Tetragonal La2PdZnP2O2 from first principles

This crystal was derived from La2PdZnAs2O2 (P-4m2) by replacing As by P.

We optimised the atoms and lattice with plane-wave r2SCAN in VASP, keeping the symmetry. We then ran the hybrid HSE06 (VASP) on the result. For comparison we relaxed it with PBEsol (VASP) and the machine-learned potential MACE-MPA-0.

Computing times, on virtual CPUs of a shared Intel Xeon server
Method | k-points | One run
r2SCAN (VASP) | 9×9×4 | not given
r2SCAN (GPAW) | 9×9×4 | 30 min on 8 CPUs
PBEsol (VASP) | 9×9×4 | not given
LAK (VASP) | 9×9×4 | not given
TM (VASP) | 9×9×4 | not given
HSE06 (VASP) | 8×8×4 | not given
MACE-MPA-0 | n/a | under 1 s on 1 CPU
PBEsol+DMFT (w2dynamics) | 8×8×4 | not given
One run is the wall time to compute the 8-atom cell from scratch, at fixed geometry with those k-points, plus any analysis of its bands, orbitals and charges, which differs between methods. HSE06 (VASP) takes its exact exchange from every second k-point along each axis. DMFT's k-points and times are for primitive cells, which can have fewer atoms, and one run covers its bands and all the iterations of its loop.

The formation energy's elemental references include orthorhombic P. HSE06 tends to make a metal's bands too wide and its moments too large, so a GGA is often nearer to measurement. The density of states is a broadened average over interpolated bands, and can be 20% or more from the value at the Fermi level itself.

The crystal is tetragonal (P-4m2). Its primitive cell in extended XYZ format, in Å:
8
Lattice="4.0698 0 0 0 4.0698 0 0 0 8.6312" pbc="T T T"
O 2.035 2.035 4.316
O 0 0 4.316
Zn 2.035 2.035 0
P 0 2.035 7.283
P 2.035 0 1.348
Pd 0 0 0
La 0 2.035 3.093
La 2.035 0 5.539

At 0 K, MACE-MPA-0 finds no imaginary vibration in a supercell of 32 atoms.

Formation energy (eV/atom): r2SCAN gives −2.071, PBEsol gives −1.929, MACE-MPA-0 gives −1.927
Volume per atom (Å³): r2SCAN gives 17.87, PBEsol gives 17.22, MACE-MPA-0 gives 17.55
Bulk modulus (GPa): MACE-MPA-0 gives 87
Density of states at E_F (states/eV per atom): r2SCAN gives 0.43, HSE06 gives 0.32, PBEsol gives 0.44

It has no band gap in r2SCAN, and the states at the Fermi level are mainly Pd d and P p. It has none in HSE06 either. Dynamical mean-field theory (PBEsol+DMFT in w2dynamics; U = 5.2 eV and J = 0.7 eV on Pd d; a static U of 8 eV on O p and 2 eV on P p; no 4f states) describes the paramagnet at 600 K. Such results depend on U and J, and some true Mott insulators stay metals. The paramagnet is a Fermi liquid. It has a mass enhancement of 1.0 and no large unscreened d moment.